Relaxed structures: LaCu5

The amount of Au in LaCu5 was varied, by putting it in place of one Cu atom (8-fold site) in cells of 36, 18 and 12 atoms. In each cell the atoms and the lattice relaxed.

Au substituting for Cu (8-fold site) in LaCu5 (P6/mmm), 3.33% Au, relaxed in PBEsol (VASP):
{"group": "Cmmm", "cell": {"a": 8.919, "b": 15.243, "c": 8.135}, "sites": [["Au", "2d", 0, 0, 0.5], ["Cu", "2a", 0, 0, 0], ["Cu", "4e", 0.25, 0.25, 0], ["Cu", "4f", 0.25, 0.25, 0.5], ["Cu", "4i", 0, 0.3321, 0], ["Cu", "4j", 0, 0.332, 0.5], ["Cu", "8o", 0.176, 0, 0.2456], ["Cu", "8p", 0.2492, 0.4158, 0], ["Cu", "8q", 0.2418, 0.4159, 0.5], ["Cu", "16r", 0.1669, 0.3326, 0.2493], ["La", "4l", 0, 0.5, 0.2496], ["La", "8n", 0, 0.1661, 0.2489]]}

Au substituting for Cu (8-fold site) in LaCu5 (P6/mmm), 6.67% Au, relaxed in PBEsol (VASP):
{"group": "C2/m", "cell": {"a": 9.591, "b": 9.038, "c": 6.503, "beta": 96.9}, "sites": [["Au", "2c", 0, 0, 0.5], ["Cu", "4e", 0.25, 0.25, 0], ["Cu", "4g", 0, 0.3333, 0], ["Cu", "4i", 0.1683, 0.5, 0.8346], ["Cu", "8j", 0.083, 0.2585, 0.6679], ["Cu", "8j", 0.1677, 0.1771, 0.3295], ["La", "2a", 0, 0, 0], ["La", "4i", 0.1679, 0.5, 0.3348]]}

Au substituting for Cu (8-fold site) in LaCu5 (P6/mmm), 10% Au, relaxed in PBEsol (VASP):
{"group": "Cmmm", "cell": {"a": 5.046, "b": 9.106, "c": 8.203}, "sites": [["Au", "2c", 0, 0.5, 0.5], ["Cu", "2b", 0, 0.5, 0], ["Cu", "4e", 0.25, 0.25, 0], ["Cu", "4f", 0.25, 0.25, 0.5], ["Cu", "8n", 0, 0.3237, 0.2446], ["La", "4k", 0, 0, 0.2473]]}

Au substituting for Cu (8-fold site) in LaCu5 (P6/mmm), 10% Au, relaxed in r2SCAN (VASP):
{"group": "Cmmm", "cell": {"a": 5.085, "b": 9.226, "c": 8.245}, "sites": [["Au", "2c", 0, 0.5, 0.5], ["Cu", "2b", 0, 0.5, 0], ["Cu", "4e", 0.25, 0.25, 0], ["Cu", "4f", 0.25, 0.25, 0.5], ["Cu", "8n", 0, 0.3225, 0.2446], ["La", "4k", 0, 0, 0.247]]}
